Relaxed structures: CdZn4Se5

One point defect at a time was put into CdZn4Se5: Cd-on-Zn antisite (site 2 of 4); Se vacancy (site 3 of 5); Se vacancy (site 4 of 5). The perfect cell has 30 atoms. Its lattice was held, and the atoms relaxed.

A neutral Cd-on-Zn antisite (site 2 of 4) in CdZn4Se5 (Cm), 30-atom cell, relaxed in PBEsol (VASP):
30
Lattice="-6.062 3.4999 0 0 6.9998 0 -2.0207 -1.1666 -16.615" pbc="T T T"
Cd -2.035 5.825 -16.558
Cd -4.042 2.348 -16.536
Cd -6.05 5.825 -16.536
Se -2.023 5.832 -13.951
Se -4.041 2.336 -13.929
Se -6.06 5.832 -13.929
Zn -2.021 1.159 -13.17
Zn -4.035 4.67 -13.162
Zn -6.069 8.17 -13.17
Se -2.022 1.147 -10.738
Se -4.026 4.675 -10.732
Se -6.079 8.175 -10.738
Zn -6.043 3.511 -9.968
Zn -2.022 3.476 -9.968
Zn -4.062 7.011 -9.968
Se -2.019 3.367 -7.542
Se -5.947 3.566 -7.542
Se -4.155 7.067 -7.542
Zn -4.04 2.335 -6.682
Zn -6.06 5.833 -6.682
Cd -2.021 5.833 -6.698
Se -4.041 2.334 -4.246
Se -6.061 5.833 -4.246
Se -2.019 5.834 -4.099
Zn -2.021 1.19 -3.436
Zn -4.058 4.657 -3.436
Zn -6.042 8.154 -3.436
Se -2.026 1.186 -1.015
Se -4.052 4.66 -1.015
Se -6.048 8.152 -1.015

A neutral Se vacancy (site 3 of 5) in CdZn4Se5 (Cm), 30-atom cell, relaxed in PBEsol (VASP):
29
Lattice="-6.062 3.4999 0 0 6.9998 0 -2.0207 -1.1666 -16.615" pbc="T T T"
Cd -4.091 2.304 -16.589
Cd -2.036 -1.133 -16.538
Cd -6.041 5.803 -16.538
Se -3.97 2.374 -13.928
Se -5.943 5.86 -13.891
Se -1.938 5.923 -13.891
Zn -5.996 8.205 -13.108
Zn -1.932 1.279 -13.036
Zn -3.9 4.687 -13.036
Se -5.961 8.225 -10.656
Se -1.878 1.358 -10.561
Se -3.805 4.695 -10.561
Zn -5.915 3.572 -9.932
Zn -3.906 7.091 -9.932
Zn -1.766 3.647 -9.344
Se -6.184 3.557 -7.499
Se -4.052 6.866 -7.499
Zn -1.879 5.327 -6.993
Zn -6.43 6.209 -6.993
Zn -4.555 2.037 -6.569
Se -2.086 5.706 -4.465
Se -6.205 5.841 -4.465
Se -4.142 2.275 -4.232
Zn -2.062 1.057 -3.612
Zn -4.157 4.686 -3.612
Zn -6.204 8.084 -3.436
Se -2.035 1.134 -1.139
Se -4.077 4.671 -1.139
Se -6.076 8.159 -1.007

A neutral Se vacancy (site 4 of 5) in CdZn4Se5 (Cm), 30-atom cell, relaxed in PBEsol (VASP):
29
Lattice="-6.062 3.4999 0 0 6.9998 0 -2.0207 -1.1666 -16.615" pbc="T T T"
Cd -6.042 5.845 -16.543
Cd -3.922 2.329 -16.436
Cd -8.027 2.439 -16.436
Se -5.959 5.893 -13.9
Se -3.789 2.365 -13.78
Se -1.867 6.036 -13.78
Zn -3.9 4.768 -13.163
Zn -5.904 8.238 -13.163
Zn -1.751 1.323 -12.557
Se -4.045 4.54 -10.728
Se -6.173 8.226 -10.728
Zn -1.877 3.004 -10.219
Zn -6.419 3.872 -10.219
Zn -4.539 6.713 -9.798
Se -2.074 3.386 -7.69
Se -6.187 3.51 -7.69
Se -4.121 6.954 -7.464
Zn -4.138 2.36 -6.821
Zn -2.046 5.736 -6.821
Zn -6.186 5.762 -6.679
Se -4.074 2.333 -4.338
Se -2.037 5.805 -4.338
Se -6.081 5.822 -4.24
Zn -2.054 1.147 -3.494
Zn -4.039 4.643 -3.457
Zn -6.081 8.18 -3.457
Se -1.982 1.189 -1.032
Se -3.944 4.653 -1.002
Se -6.025 8.258 -1.002
